Relaxed structures: Zr3Pd4Sb4

In Zr3Pd4Sb4, a fraction x of the Zr atoms was replaced by Ti. Every composition used one cell of 11 atoms with 3 of these sites, and the atoms and the lattice relaxed.

Zr3Pd4Sb4 (I-42m), relaxed in HSE06 (VASP):
{"group": "I-42m", "cell": {"a": 6.319, "c": 12.473}, "sites": [["Pd", "8i", 0.2417, 0.2417, 0.8717], ["Sb", "4c", 0, 0.5, 0], ["Sb", "4e", 0, 0, 0.2593], ["Zr", "2a", 0, 0, 0], ["Zr", "4d", 0, 0.5, 0.25]]}

Zr2TiPd4Sb4 (I-42m), relaxed in PBEsol (VASP):
{"group": "I-42m", "cell": {"a": 6.239, "c": 12.339}, "sites": [["Pd", "8i", 0.2343, 0.2343, 0.8746], ["Sb", "4c", 0, 0.5, 0], ["Sb", "4e", 0, 0, 0.2637], ["Ti", "2a", 0, 0, 0], ["Zr", "4d", 0, 0.5, 0.25]]}

Zr2TiPd4Sb4 (I-42m), relaxed in r2SCAN (VASP):
{"group": "I-42m", "cell": {"a": 6.29, "c": 12.428}, "sites": [["Pd", "8i", 0.2338, 0.2338, 0.8744], ["Sb", "4c", 0, 0.5, 0], ["Sb", "4e", 0, 0, 0.2633], ["Ti", "2a", 0, 0, 0], ["Zr", "4d", 0, 0.5, 0.25]]}

ZrTi2Pd4Sb4 (I-42m), relaxed in PBEsol (VASP):
{"group": "I-42m", "cell": {"a": 6.198, "c": 12.197}, "sites": [["Pd", "8i", 0.2418, 0.2418, 0.868], ["Sb", "4c", 0, 0.5, 0], ["Sb", "4e", 0, 0, 0.2609], ["Ti", "4d", 0, 0.5, 0.25], ["Zr", "2a", 0, 0, 0]]}

ZrTi2Pd4Sb4 (I-42m), relaxed in r2SCAN (VASP):
{"group": "I-42m", "cell": {"a": 6.246, "c": 12.288}, "sites": [["Pd", "8i", 0.2415, 0.2415, 0.8675], ["Sb", "4c", 0, 0.5, 0], ["Sb", "4e", 0, 0, 0.2607], ["Ti", "4d", 0, 0.5, 0.25], ["Zr", "2a", 0, 0, 0]]}

Ti3Pd4Sb4 (I-42m), relaxed in PBEsol (VASP):
{"group": "I-42m", "cell": {"a": 6.136, "c": 12.09}, "sites": [["Pd", "8i", 0.2363, 0.2363, 0.8709], ["Sb", "4c", 0, 0.5, 0], ["Sb", "4e", 0, 0, 0.2637], ["Ti", "2a", 0, 0, 0], ["Ti", "4d", 0, 0.5, 0.25]]}

Ti3Pd4Sb4 (I-42m), relaxed in r2SCAN (VASP):
{"group": "I-42m", "cell": {"a": 6.182, "c": 12.176}, "sites": [["Pd", "8i", 0.236, 0.236, 0.8707], ["Sb", "4c", 0, 0.5, 0], ["Sb", "4e", 0, 0, 0.2635], ["Ti", "2a", 0, 0, 0], ["Ti", "4d", 0, 0.5, 0.25]]}
